Relaxed structures: ZnSiH6

One point defect at a time was put into ZnSiH6: Zn vacancy; Si vacancy. The perfect cell has 32 atoms. Its lattice was held, and the atoms relaxed.

A neutral Zn vacancy in ZnSiH6 (Imma), 32-atom cell, relaxed in PBE (ABINIT):
{"group": "P2/m", "cell": {"a": 6.36, "b": 6.42, "c": 9.34, "beta": 90.0}, "sites": [["H", "2m", 0.2409, 0, 0.8087], ["H", "2m", 0.2551, 0, 0.4379], ["H", "2n", 0.2363, 0.5, 0.7046], ["H", "2n", 0.2923, 0.5, 0.0869], ["H", "4o", 0.0431, 0.2813, 0.8588], ["H", "4o", 0.0686, 0.2075, 0.6246], ["H", "4o", 0.4036, 0.3057, 0.8771], ["H", "4o", 0.4135, 0.1983, 0.6498], ["Si", "4o", 0.2245, 0.2492, 0.7564], ["Zn", "1c", 0, 0, 0.5], ["Zn", "1e", 0.5, 0.5, 0], ["Zn", "1g", 0.5, 0, 0.5]]}

A neutral Si vacancy in ZnSiH6 (Imma), 32-atom cell, relaxed in PBE (ABINIT):
{"group": "P2/m", "cell": {"a": 6.42, "b": 6.36, "c": 9.34, "beta": 90.0}, "sites": [["H", "2m", 0.1879, 0, 0.7861], ["H", "2m", 0.2767, 0, 0.449], ["H", "2n", 0.2178, 0.5, 0.6984], ["H", "2n", 0.2551, 0.5, 0.0512], ["H", "4o", 0.0473, 0.326, 0.8838], ["H", "4o", 0.0531, 0.2639, 0.483], ["H", "4o", 0.448, 0.1907, 0.6182], ["H", "4o", 0.462, 0.3178, 0.886], ["Si", "1b", 0, 0.5, 0], ["Si", "1e", 0.5, 0.5, 0], ["Si", "1g", 0.5, 0, 0.5], ["Zn", "4o", 0.2727, 0.2492, 0.7507]]}
